Crystal record: La2BiAl3O9 (P-3m1)

This crystal was derived from La2YAl3O9 (P-3m1; itself made from LaAlO3 by substitution) by replacing Y by Bi.

Method
Our DFT code relaxed the cell in r2SCAN, with our DFT code's soft PAW datasets, plane waves to 500 eV, Gaussian smearing of 0.02 eV. That geometry also served for the hybrid PBE0 (VASP). A copy was also relaxed with PBE (our DFT code).

Computing times, on virtual CPUs of a shared Intel Xeon (Granite Rapids) server
Method | k-points | One run
r2SCAN (our DFT code) | 5×5×4 | 49 s on 1 CPU
r2SCAN (VASP) | 5×5×4 | not given
PBE (our DFT code) | 5×5×4 | 34 s on 1 CPU
r2SCAN+rVV10 (VASP) | 5×5×4 | not given
PBE0 (VASP) | 3×3×2 | not given
One run is the wall time to compute the 15-atom cell from scratch, at fixed geometry with those k-points, plus any analysis of its bands, orbitals and charges, which differs between methods.

A machine-learned potential finds that this structure, once disturbed, distorts and gains at least 12 meV per atom. The PBE0 k-mesh misses a band edge, which was reached by a step of 0.68 eV along the r2SCAN bands. Spin-orbit coupling is left out of the properties listed below, though the crystal holds Bi.

Properties
Property | r2SCAN | PBE0 | PBE
Band gap (eV) | 3.47 | 5.15 | 2.87
Formation energy (eV/atom) | −3.145 | n/a | −2.841
Volume per atom (Å³) | 10.78 | n/a | 11.03
Bulk modulus (GPa) | n/a | n/a | 190

In r2SCAN the gap is direct; the valence edge is mainly O p; the conduction edge is mainly Bi p.

Stability
At 0 K, PBE finds it unstable, with imaginary vibration at the zone centre (down to 115i cm⁻¹).

Structure
The crystal is trigonal (P-3m1). Its primitive cell in POSCAR format:
La2BiAl3O9
1.0
2.6712 4.6267 0
2.6712 -4.6267 0
0 0 -6.5418
O Al Bi La
9 3 1 2
Direct
0.8335 0.1665 0.1671
0.8335 0.6669 0.1671
0.3331 0.1665 0.1671
0.5 0.5 0.5
0.5 0 0.5
0 0.5 0.5
0.1665 0.8335 0.8329
0.1665 0.3331 0.8329
0.6669 0.8335 0.8329
0 0 0
0.6667 0.3333 0.3329
0.3333 0.6667 0.6671
0 0 0.5
0.6667 0.3333 0.83
0.3333 0.6667 0.17